Relaxed structures: MgHfB4

One point defect at a time was put into MgHfB4: B vacancy (site 1 of 2); Mg-on-Hf antisite; H interstitial. The perfect cell has 24 atoms. Its lattice was held, and the atoms relaxed.

MgHfB4 (Pmmm), relaxed in r2SCAN (VASP):
{"group": "Pmmm", "cell": {"a": 3.119, "b": 3.475, "c": 5.367}, "sites": [["B", "2r", 0, 0.5, 0.3343], ["B", "2t", 0.5, 0.5, 0.1677], ["Hf", "1a", 0, 0, 0], ["Mg", "1d", 0.5, 0, 0.5]]}

A neutral B vacancy (site 1 of 2) in MgHfB4 (Pmmm), 24-atom cell, relaxed in r2SCAN (VASP):
{"group": "Fmm2", "cell": {"a": 6.949, "b": 12.477, "c": 10.735}, "sites": [["B", "4a", 0, 0, 0.0833], ["B", "4a", 0, 0, 0.3944], ["B", "4a", 0, 0, 0.9192], ["B", "8c", 0, 0.1242, 0.1637], ["B", "8c", 0, 0.1255, 0.3331], ["B", "8c", 0, 0.1259, 0.8378], ["B", "8c", 0, 0.133, 0.6734], ["B", "8c", 0, 0.2497, 0.585], ["B", "8c", 0, 0.2499, 0.9188], ["Hf", "8b", 0.25, 0.25, 0.2483], ["Hf", "8d", 0.2446, 0, 0.7494], ["Mg", "16e", 0.2444, 0.1245, 0.5003]]}

A neutral B vacancy (site 1 of 2) in MgHfB4 (Pmmm), 24-atom cell, relaxed in PBEsol (GPAW):
{"group": "Fmm2", "cell": {"a": 6.923, "b": 12.46, "c": 10.717}, "sites": [["B", "4a", 0, 0, 0.0834], ["B", "4a", 0, 0, 0.3954], ["B", "4a", 0, 0, 0.9191], ["B", "8c", 0, 0.1242, 0.1641], ["B", "8c", 0, 0.1254, 0.8374], ["B", "8c", 0, 0.1257, 0.3329], ["B", "8c", 0, 0.1328, 0.6732], ["B", "8c", 0, 0.2497, 0.5846], ["B", "8c", 0, 0.2498, 0.9186], ["Hf", "8b", 0.25, 0.25, 0.2485], ["Hf", "8d", 0.245, 0, 0.7494], ["Mg", "16e", 0.2443, 0.1242, 0.5004]]}

A neutral Mg-on-Hf antisite in MgHfB4 (Pmmm), 24-atom cell, relaxed in r2SCAN (VASP):
{"group": "Fmmm", "cell": {"a": 6.949, "b": 10.735, "c": 12.477}, "sites": [["B", "16k", 0.25, 0.167, 0.25], ["B", "16o", 0.2443, 0.1684, 0.5], ["B", "32p", 0.2476, 0.0843, 0.3751], ["Hf", "4b", 0, 0, 0.5], ["Hf", "8i", 0, 0, 0.2485], ["Mg", "4a", 0, 0, 0], ["Mg", "16m", 0, 0.2491, 0.1252]]}

A neutral Mg-on-Hf antisite in MgHfB4 (Pmmm), 24-atom cell, relaxed in PBEsol (GPAW):
{"group": "Fmmm", "cell": {"a": 6.923, "b": 10.717, "c": 12.46}, "sites": [["B", "16k", 0.25, 0.167, 0.25], ["B", "16o", 0.2441, 0.1683, 0.5], ["B", "32p", 0.2471, 0.0842, 0.3751], ["Hf", "4b", 0, 0, 0.5], ["Hf", "8i", 0, 0, 0.2485], ["Mg", "4a", 0, 0, 0], ["Mg", "16m", 0, 0.2489, 0.1252]]}

A neutral H interstitial in MgHfB4 (Pmmm), 24-atom cell, relaxed in r2SCAN (VASP):
25
Lattice="0 3.4747 5.3675 0 -3.4747 5.3675 6.2386 -3.4747 0" pbc="T T T"
B 3.088 -1.718 1.767
Mg 4.608 -3.484 2.64
Mg 1.497 -0.013 2.651
B 6.174 -5.232 3.529
B 3.059 -1.757 3.529
B 6.172 -1.749 3.527
B 4.614 -5.24 4.422
B 1.497 -1.756 4.426
B 4.619 -1.765 4.422
B 1.497 1.743 4.402
Hf 3.063 -3.506 5.333
Hf 6.166 -3.507 5.307
Hf 3.067 -0.032 5.307
Hf 6.17 -0.031 5.333
B 4.621 -5.227 6.228
B 1.497 -1.793 6.232
B 4.612 -1.753 6.228
B 1.497 1.733 6.238
H 1.497 0.394 6.287
B 6.18 -5.22 7.12
B 3.054 -1.746 7.12
B 6.145 -1.718 7.135
Mg 4.625 -3.484 8.007
Mg 1.497 -0.038 8.1
B 3.061 -1.749 8.894

A neutral H interstitial in MgHfB4 (Pmmm), 24-atom cell, relaxed in PBEsol (GPAW):
25
Lattice="0 3.4617 5.3586 0 -3.4617 5.3586 6.2302 -3.4617 0" pbc="T T T"
B 3.081 -1.717 1.763
Mg 4.602 -3.472 2.634
Mg 1.495 -0.012 2.646
B 6.166 -5.212 3.522
B 3.055 -1.75 3.522
B 6.163 -1.743 3.521
B 4.609 -5.218 4.415
B 4.612 -1.757 4.415
B 1.495 -1.749 4.42
B 1.495 1.733 4.399
Hf 3.058 -3.489 5.324
Hf 6.152 -3.491 5.295
Hf 3.068 -0.029 5.295
Hf 6.162 -0.027 5.324
B 4.615 -5.208 6.215
B 1.495 -1.774 6.22
B 4.606 -1.746 6.215
B 1.495 1.73 6.224
H 1.495 0.378 6.288
B 6.171 -5.201 7.109
B 3.05 -1.739 7.109
B 6.14 -1.717 7.121
Mg 4.619 -3.472 7.993
Mg 1.495 -0.039 8.096
B 3.057 -1.743 8.88
